Relaxed structures: ZrNb2MoC4

In ZrNb2MoC4, every C atom was replaced by B, Si or Ge. Each began in the structure of ZrNb2MoC4, and the atoms and the lattice relaxed within its symmetry.

ZrNb2MoC4 (R-3m), unstable to distortion according to a learned potential, relaxed in PBEsol (VASP):
{"group": "R-3m", "cell": {"a": 3.164, "c": 30.912}, "sites": [["C", "6c", 0, 0, 0.1274], ["C", "6c", 0, 0, 0.3787], ["Mo", "3b", 0, 0, 0.5], ["Nb", "6c", 0, 0, 0.2471], ["Zr", "3a", 0, 0, 0]]}

ZrNb2MoB4 (R-3m), relaxed in PBEsol (VASP):
{"group": "R-3m", "cell": {"a": 3.246, "c": 31.985}, "sites": [["B", "6c", 0, 0, 0.128], ["B", "6c", 0, 0, 0.3794], ["Mo", "3b", 0, 0, 0.5], ["Nb", "6c", 0, 0, 0.2463], ["Zr", "3a", 0, 0, 0]]}

ZrNb2MoSi4 (R-3m), unstable to distortion according to a learned potential, relaxed in PBEsol (VASP):
{"group": "R-3m", "cell": {"a": 3.688, "c": 34.243}, "sites": [["Mo", "3b", 0, 0, 0.5], ["Nb", "6c", 0, 0, 0.2444], ["Si", "6c", 0, 0, 0.13], ["Si", "6c", 0, 0, 0.3799], ["Zr", "3a", 0, 0, 0]]}

ZrNb2MoGe4 (R-3m), unstable to distortion according to a learned potential, relaxed in PBEsol (VASP):
{"group": "R-3m", "cell": {"a": 4.341, "c": 24.528}, "sites": [["Ge", "6c", 0, 0, 0.1331], ["Ge", "6c", 0, 0, 0.385], ["Mo", "3b", 0, 0, 0.5], ["Nb", "6c", 0, 0, 0.2458], ["Zr", "3a", 0, 0, 0]]}

ZrNb2MoB4 (R-3m), held on the lattice of ZrNb2MoC4, relaxed in r2SCAN (VASP):
{"group": "R-3m", "cell": {"a": 3.188, "c": 31.134}, "sites": [["B", "6c", 0, 0, 0.1279], ["B", "6c", 0, 0, 0.3792], ["Mo", "3b", 0, 0, 0.5], ["Nb", "6c", 0, 0, 0.2465], ["Zr", "3a", 0, 0, 0]]}

ZrNb2MoB4 (R-3m), held on the lattice of ZrNb2MoC4, relaxed in PBEsol (VASP):
{"group": "R-3m", "cell": {"a": 3.164, "c": 30.912}, "sites": [["B", "6c", 0, 0, 0.1278], ["B", "6c", 0, 0, 0.379], ["Mo", "3b", 0, 0, 0.5], ["Nb", "6c", 0, 0, 0.2465], ["Zr", "3a", 0, 0, 0]]}
